Magnetic moments of Eu2PtGa10 (I4/mmm)

The starting structure is that of Ce2PdGa10 (I4/mmm), with Ce replaced by Eu, and Pd replaced by Pt.

Method
VASP relaxed the atoms and the lattice in PBE+U, with PBE PAW potentials (Ga_d, Eu, Pt), a 520 eV cutoff, Gaussian smearing of 0.1 eV, U = 6 eV on Eu f and 4×4×4 k-points along the computed cell's own vectors. The spins are collinear and spin–orbit coupling is left out, so no moment has an orbital part. An atom's moment is the part within a sphere round it, so the atoms' moments needn't add up to the cell's. In a test, a search of spin orders like the one below ended with antiparallel spins for three in four known antiferromagnets, and with parallel ones for seven in eight ferromagnets.

Computing times, on virtual CPUs of a shared Intel Xeon server
Method | k-points | Work | Runs | Total CPU time
PBE+U (VASP) | 4×4×4 | 1 cell of 26 atoms, relaxed | 10 | 74 h
A total includes any relaxation, mostly from another method's geometry, and further runs for band edges, spin states, other properties or references, whose cells and meshes can differ.

The PBE+U formation energy is against the pure elements, each relaxed by the same method, and has no fitted corrections. In a test on known compounds, such values lay typically 0.05 eV per atom from measured enthalpies, and over 0.18 in one case of ten. It doesn't show whether the crystal is stable against other compounds.

Structure
The crystal is tetragonal (I4/mmm). Its 26-atom cell in POSCAR format:
Eu2PtGa10
1.0
4.4165 4.4165 0
-4.4165 4.4165 0
-2.2083 2.2083 13.6552
Ga Eu Pt
20 4 2
Direct
0.5 0.6967 0.6065
0.5 0.3033 0.3935
0.5 0.6054 0.7893
0.75 0 0.5
0.25 0 0.5
0.25 0.8011 0.8977
0.75 0.8011 0.8977
0.75 0.1989 0.1023
0.25 0.1989 0.1023
0.5 0.3946 0.2107
0 0.1967 0.6065
0 0.8033 0.3935
0 0.1054 0.7893
0.25 0.5 0.5
0.75 0.5 0.5
0.75 0.3011 0.8977
0.25 0.3011 0.8977
0.25 0.6989 0.1023
0.75 0.6989 0.1023
0 0.8946 0.2107
0.5 0.853 0.2939
0.5 0.147 0.7061
0 0.353 0.2939
0 0.647 0.7061
0.5 0 0
0 0.5 0

Spin moments in μB, in the same order of atoms:
PBE+U: 0.00 0.00 0.00 0.00 0.00 0.00 0.00 0.00 0.00 0.00 0.00 0.00 0.00 0.00 0.00 0.00 0.00 0.00 0.00 0.00 6.73 −6.73 −6.73 6.73 0.00 0.00

Results
Property | Method and value
Net spin moment of the 26-atom cell | PBE+U gives 0.00 μB
Formation energy | PBE+U gives −0.474 eV/atom
Volume | PBE+U gives 20.49 Å³ per atom

In PBE+U the state given has antiparallel spins that cancel, and no gap or one of under 0.1 eV. Its spins started with sizes of 7 μB on Eu. The cell was doubled to hold this order. The crystal was first relaxed from a start with parallel spins, and two other patterns of signs were then tried at that geometry. The lower lay 2 meV per atom of Eu below the first state, so it was relaxed in its turn and is the one given. The first had parallel spins, with a net moment of 28.15 μB for this cell. So small a difference leaves the true order open. The relaxation kept the symmetry of the atoms and their starting spins. Any distortions of under 0.02 Å were then averaged out.